PtAg4 (I4/mmm)

The starting structure is a calculated one from the Alexandria database (agm003194908).

r2SCAN: meta-GGA DFT (our DFT code), gave the structure
PBEsol: plane-wave DFT (our DFT code), relaxed for itself
PET-OMat-S: machine-learned potential, relaxed for itself

Computing times, on virtual CPUs of a shared Intel Xeon server
Method | k-points | One run
r2SCAN (our DFT code) | 12×12×12 | 2.2 min on 1 CPU
r2SCAN (VASP) | 12×12×12 | not given
PBEsol (our DFT code) | 12×12×12 | 99 s on 1 CPU
r2SCAN+SOC (our DFT code) | 12×12×12 | 2.2 min on 2 CPUs
HSE06 (our DFT code) | 11×11×11 | 49 s on 16 CPUs
HSEsol (our DFT code) | 11×11×11 | 52 s on 16 CPUs
PET-OMat-S | n/a | under 1 s on 1 CPU
One run is the wall time to compute the 5-atom cell from scratch, at fixed geometry with those k-points, plus any analysis of its bands, orbitals and charges, which differs between methods.

The density of states is a broadened average over interpolated bands, and can be 20% or more from the value at the Fermi level itself.

{"space_group": "I4/mmm (No. 139)", "abc_angstrom": [2.855, 2.855, 20.538], "angles": [90, 90, 90], "sites": [["Ag", "4e", 0, 0, 0.1992], ["Ag", "4e", 0, 0, 0.4024], ["Pt", "2a", 0, 0, 0]]}

At 0 K, PBEsol finds no imaginary vibration at the zone centre.

Property | r2SCAN | PBEsol | PET-OMat-S
Formation energy (eV/atom) | −0.008 | 0.009 | −0.004
Volume per atom (Å³) | 16.75 | 16.21 | 17.20
Bulk modulus (GPa) | n/a | 145 | 109
Density of states at E_F (states/eV per atom) | 0.32 | 0.35 | n/a
Shear modulus (GPa) | n/a | 41 | 31
Debye temperature from elasticity (K) | n/a | 238 | 208
Highest phonon at Γ (cm⁻¹) | n/a | 181 | 166

It has no band gap in r2SCAN. It has none in HSE06 or HSEsol either.